Relaxed structures: BeZnS2

Films of BeZnS2 with (11-20) faces were cut to different thicknesses. Each has the bulk's composition, and bare surfaces. Indices refer to the conventional cell of the ordered crystal (R3m). On the cubic axes of the simpler crystal in which Be and Zn aren't told apart, (11-20) is of the type {110}. The in-plane lattice was held at the bulk's, and all atoms relaxed.

The (11-20) surface of BeZnS2 (R3m), 3.6 Å film, relaxed in PBEsol:
8
Lattice="6.2742 0 0 -2.0724 5.8918 0 0 0 14.803" pbc="T T F"
S 4.953 0.789 6.241
S 1.006 3.857 6.557
Zn -0.899 2.802 7.147
Be 1.257 5.809 7.08
Be 2.293 2.863 7.723
Zn -1.935 5.748 7.656
S 2.042 0.911 8.246
S 3.916 3.734 8.562

The (11-20) surface of BeZnS2 (R3m), 5.4 Å film, relaxed in PBEsol:
12
Lattice="6.2742 0 0 -2.0724 5.8918 0 0 0 16.606" pbc="T T F"
S 5.065 0.673 6.285
S 1.129 3.789 6.51
Zn -0.875 2.824 6.781
Be 1.245 5.779 6.926
Zn 6.115 0.114 8.303
S 2.083 0.86 8.303
Be 1.996 3.057 8.303
S 3.974 3.718 8.303
Be 1.245 5.779 9.68
Zn -0.875 2.824 9.825
S 1.129 3.789 10.096
S 5.065 0.673 10.321

The (11-20) surface of BeZnS2 (R3m), 7.2 Å film, relaxed in PBEsol:
16
Lattice="6.2742 0 0 -2.0724 5.8918 0 0 0 18.4089" pbc="T T F"
S 5.049 0.679 6.197
S 1.137 3.777 6.575
Zn -0.851 2.776 6.872
Be 1.291 5.77 6.984
Zn 6.191 0.075 8.098
S 2.114 0.838 8.31
Be 2.037 3.012 8.289
S 4.013 3.695 8.369
S 5.049 0.749 10.04
Be 3.073 0.066 10.12
S 1.077 3.784 10.099
Zn 5.155 3.021 10.311
Be 2.327 2.824 11.425
Zn -1.888 5.722 11.537
S 2.173 0.831 11.834
S 4.012 3.625 12.212

The (11-20) surface of BeZnS2 (R3m), 9.0 Å film, relaxed in PBEsol:
20
Lattice="6.2742 0 0 -2.0724 5.8918 0 0 0 20.2119" pbc="T T F"
S 5.068 0.644 6.227
S 1.151 3.767 6.581
Zn -0.833 2.759 6.81
Be 1.3 5.755 7.008
Zn 6.197 0.072 8.161
S 2.126 0.832 8.348
Be 2.046 3.01 8.313
S 4.012 3.689 8.27
Be 3.09 0.045 10.106
S 5.082 0.724 10.106
Zn 5.2 3.019 10.106
S 1.118 3.765 10.106
S 2.126 0.832 11.864
Be 2.046 3.01 11.899
S 4.012 3.689 11.942
Zn 6.197 0.072 12.051
Be 1.3 5.755 13.203
Zn -0.833 2.759 13.402
S 1.151 3.767 13.631
S 5.068 0.644 13.985
